Trigonal Cd5BeSe6 from first principles

This crystal was modelled from Cd5HgS6 (P-3m1; itself made from CdS by substitution) by replacing S by Se, then replacing Hg by Be.

Structure relaxed by PBEsol in the program GPAW. Relaxed separately: the machine-learned potential PET-OMAD-S.

Computing times, on virtual CPUs of a shared server
Method | k-points | One run
PBEsol (GPAW) | 9×9×2 | 2.5 min on 4 CPUs
PET-OMAD-S | n/a | under 1 s on 1 CPU
One run is the wall time to compute the 12-atom cell from scratch, at fixed geometry with those k-points, plus any analysis of its bands, orbitals and charges, which differs between methods.

A machine-learned potential finds that this structure, once disturbed, distorts and gains at least 118 meV per atom. The density of states is a broadened average over interpolated bands, and can be 20% or more from the value at the Fermi level itself.

The crystal is trigonal (P-3m1). Its primitive cell in extended XYZ format, in Å:
12
Lattice="3.8715 0 0 -1.9358 3.3528 0 0 0 19.3241" pbc="T T T"
Se 0 2.235 18.053
Se 0 0 14.66
Se 1.936 1.118 11.328
Se 0 2.235 7.996
Se 0 0 4.664
Se 1.936 1.118 1.272
Cd 1.936 1.118 16.319
Cd 0 2.235 12.994
Cd 0 0 9.662
Cd 1.936 1.118 6.33
Cd 0 2.235 3.005
Be 0 0 0

Property | Method and value
Formation energy (eV/atom) | PBEsol gives −0.411, PET-OMAD-S gives −0.410
Volume per atom (Å³) | PBEsol gives 20.90, PET-OMAD-S gives 20.99
Density of states within 0.4 eV of E_F (states/eV per atom) | PBEsol gives 0.17

It has no band gap in PBEsol, and the states at the Fermi level are mainly Se p.

At 0 K, PET-OMAD-S finds it unstable, with imaginary vibration at the zone centre (down to 171i cm⁻¹).